Crystal record: Al5N3PAs (C2221)

Al5N3PAs was modelled from B5N3PAs (Imm2; itself made from BN by substitution) by replacing B by Al, then rearranging the P and As atoms into a pattern of space group C2221.

We optimised the atoms and lattice with plane-wave HSE06 in VASP, keeping the symmetry. For comparison we relaxed it with r2SCAN (VASP) and PBEsol (Quantum ESPRESSO).

Computing times, on virtual CPUs of a shared Intel Xeon server
Method | k-points | One run
HSE06 (VASP) | 3×3×3 | not given
PBEsol (Quantum ESPRESSO) | 6×6×6 | 2.7 min on 16 CPUs
r2SCAN (VASP) | 6×6×6 | not given
MGGAC (VASP) | 6×6×6 | not given
One run is the wall time to compute the 20-atom cell from scratch, at fixed geometry with those k-points, plus any analysis of its bands, orbitals and charges, which differs between methods. Semilocal runs correct the energies, forces and stresses of HSE06 (VASP) for a coarse k-mesh, and a single run's time leaves them out.

The formation energy's elemental references include orthorhombic P. The HSE06 k-mesh is coarse, which can put its gap about 0.05 eV off.

Property | Method and value
Band gap (eV) | HSE06 gives 0.87, r2SCAN gives 0.49, PBEsol gives 0.02
Formation energy (eV/atom) | HSE06 gives −0.905, r2SCAN gives −0.985, PBEsol gives −0.834
Volume per atom (Å³) | HSE06 gives 13.99, r2SCAN gives 14.03, PBEsol gives 14.07

In HSE06 the gap is indirect; the conduction edge is mainly N s, Al s and Al p. The machine-learned potential MACE-MPA-0 has no result, as it relaxes the crystal to another structure.

{"space_group": "C2221 (No. 20)", "abc_angstrom": [4.907, 23.23, 4.908], "angles": [90, 90, 90], "sites": [["Al", "8c", 0.2484, 0.3682, 0.0042], ["Al", "8c", 0.2495, 0.2117, 0.0014], ["Al", "4a", 0.266, 0, 0], ["N", "4b", 0, 0.6729, 0.25], ["N", "4b", 0, 0.1734, 0.75], ["N", "4b", 0, 0.2504, 0.25], ["P", "4b", 0, 0.4334, 0.25], ["As", "4b", 0, 0.0647, 0.25]]}